Relaxed structures: LaZnAl

One point defect at a time was put into LaZnAl: Al vacancy; Al-on-Zn antisite; O interstitial. The perfect cell has 24 atoms. Its lattice was held, and the atoms relaxed.

LaZnAl (Pnma), relaxed in r2SCAN:
{"group": "Pnma", "cell": {"a": 7.772, "b": 4.683, "c": 7.594}, "sites": [["Al", "4c", 0.1895, 0.25, 0.4068], ["La", "4c", 0.0096, 0.25, 0.7935], ["Zn", "4c", 0.1848, 0.75, 0.5822]]}

LaZnAl (Pnma), relaxed in PBEsol:
{"group": "Pnma", "cell": {"a": 7.674, "b": 4.627, "c": 7.489}, "sites": [["Al", "4c", 0.1871, 0.25, 0.4075], ["La", "4c", 0.0092, 0.25, 0.7987], ["Zn", "4c", 0.1842, 0.75, 0.5831]]}

A neutral Al vacancy in LaZnAl (Pnma), 24-atom cell, relaxed in r2SCAN:
23
Lattice="0 4.6829 7.5945 0 -4.6829 7.5945 7.7723 4.6829 0" pbc="T T T"
Zn 5.356 3.519 0.635
La 3.954 1.171 2.291
Al 6.303 3.528 3.108
Zn 6.381 1.171 4.45
Zn 6.082 5.854 4.403
La 3.805 3.49 5.388
La 0.013 -1.067 5.956
La 0.013 3.408 5.956
Al 5.404 1.171 6.899
Al 5.367 5.854 6.903
Zn 2.534 1.171 7.034
Zn 5.356 3.506 8.229
Al 2.412 -1.205 8.299
Al 2.412 3.547 8.299
La 0.048 1.171 9.072
La 0.1 -3.512 9.206
La 3.904 1.171 9.852
Zn 1.422 -1.107 10.721
Zn 1.422 3.448 10.721
Al 6.303 3.496 10.702
Al 1.433 1.171 12.103
La 3.805 3.535 12.982
Zn 2.437 1.171 14.559

A neutral Al vacancy in LaZnAl (Pnma), 24-atom cell, relaxed in PBEsol:
23
Lattice="0 4.6267 7.4888 0 -4.6267 7.4888 7.6738 4.6267 0" pbc="T T T"
Zn 5.283 3.472 0.629
La 3.89 1.157 2.311
Al 6.235 3.477 3.064
Zn 6.042 5.783 4.347
Zn 6.299 1.157 4.388
La 3.758 3.456 5.273
La 0.01 -1.052 5.908
La 0.01 3.366 5.908
Al 5.323 1.157 6.805
Al 5.266 5.783 6.823
Zn 2.499 1.157 6.908
Zn 5.283 3.468 8.118
Al 2.404 -1.192 8.179
Al 2.404 3.506 8.179
La 0.052 1.157 8.923
La 0.093 -3.47 9.035
La 3.861 1.157 9.74
Zn 1.387 -1.109 10.578
Zn 1.387 3.422 10.578
Al 6.235 3.463 10.553
Al 1.408 1.157 11.937
La 3.758 3.484 12.762
Zn 2.411 1.157 14.354

A neutral Al-on-Zn antisite in LaZnAl (Pnma), 24-atom cell, relaxed in r2SCAN:
24
Lattice="0 4.6829 7.5945 0 -4.6829 7.5945 7.7723 4.6829 0" pbc="T T T"
Zn 5.334 3.514 0.63
La 3.971 1.171 2.213
Al 6.294 3.518 3.097
Zn 6.329 1.171 4.436
Zn 6.316 5.854 4.419
Al 1.476 1.171 4.453
La 3.838 3.537 5.363
La 7.704 3.527 6.017
La 7.704 8.18 6.017
Al 5.356 1.171 6.887
Al 5.384 5.854 6.901
Al 2.402 1.171 6.951
Zn 5.334 3.511 8.225
Al 2.4 -1.19 8.305
Al 2.4 3.531 8.305
La 0.063 -3.512 9.164
La 0.055 1.171 9.212
La 3.963 1.171 9.826
Al 6.294 3.506 10.691
Zn 1.442 -1.166 10.765
Zn 1.442 3.508 10.765
Al 1.489 1.171 12.108
La 3.838 3.488 12.957
Zn 2.44 1.171 14.561

A neutral Al-on-Zn antisite in LaZnAl (Pnma), 24-atom cell, relaxed in PBEsol:
24
Lattice="0 4.6267 7.4888 0 -4.6267 7.4888 7.6738 4.6267 0" pbc="T T T"
Zn 5.258 3.472 0.628
La 3.918 1.157 2.233
Al 6.236 3.477 3.06
Al 1.424 1.157 4.378
Zn 6.259 1.157 4.376
Zn 6.242 5.783 4.368
La 3.79 3.493 5.246
La 7.61 3.481 5.975
La 7.61 8.085 5.975
Al 2.385 1.157 6.847
Al 5.28 1.157 6.795
Al 5.291 5.783 6.812
Zn 5.258 3.468 8.116
Al 2.391 -1.182 8.189
Al 2.391 3.496 8.189
La 0.058 -3.47 8.989
La 0.05 1.157 9.043
La 3.907 1.157 9.73
Al 6.236 3.463 10.549
Zn 1.417 -1.152 10.609
Zn 1.417 3.466 10.609
Al 1.447 1.157 11.931
La 3.79 3.447 12.735
Zn 2.42 1.157 14.352

A neutral O interstitial in LaZnAl (Pnma), 24-atom cell, relaxed in r2SCAN:
25
Lattice="0 4.6829 7.5945 0 -4.6829 7.5945 7.7723 4.6829 0" pbc="T T T"
Zn 5.542 3.512 0.482
La 3.931 1.356 2.218
Al 6.142 3.512 3.124
O 4.27 3.512 3.23
Zn 6.372 1.152 4.417
Zn 6.372 5.872 4.417
Al 1.468 1.143 4.48
La 3.778 3.512 5.441
La 7.763 8.195 5.934
La 7.657 3.512 5.963
Al 5.362 1.177 6.875
Al 5.362 5.848 6.875
Zn 2.417 1.168 6.955
Al 2.197 -1.171 8.179
Zn 5.315 3.512 8.273
Al 2.366 3.512 8.35
La 0.03 -3.534 9.182
La 0.03 1.192 9.182
La 3.931 0.985 9.812
Zn 1.339 -1.171 10.711
Al 6.218 3.512 10.694
Zn 1.559 3.512 10.769
Al 1.468 1.199 12.074
La 3.837 3.512 12.978
Zn 2.417 1.173 14.55

A neutral O interstitial in LaZnAl (Pnma), 24-atom cell, relaxed in PBEsol:
25
Lattice="0 4.6267 7.4888 0 -4.6267 7.4888 7.6738 4.6267 0" pbc="T T T"
Zn 5.445 3.47 0.48
La 3.885 1.322 2.203
Al 6.108 3.47 3.079
O 4.204 3.47 3.162
Al 1.44 1.134 4.42
Zn 6.288 1.135 4.359
Zn 6.288 5.805 4.359
La 3.732 3.47 5.356
La 7.553 3.47 5.913
La 7.662 8.097 5.894
Al 5.28 1.158 6.781
Al 5.28 5.782 6.781
Zn 2.388 1.153 6.858
Al 2.2 -1.157 8.064
Al 2.365 3.47 8.233
Zn 5.241 3.47 8.154
La 0.036 -3.487 9.027
La 0.036 1.174 9.027
La 3.885 0.991 9.692
Al 6.153 3.47 10.546
Zn 1.328 -1.157 10.571
Zn 1.504 3.47 10.618
Al 1.44 1.179 11.909
La 3.779 3.47 12.756
Zn 2.388 1.16 14.347
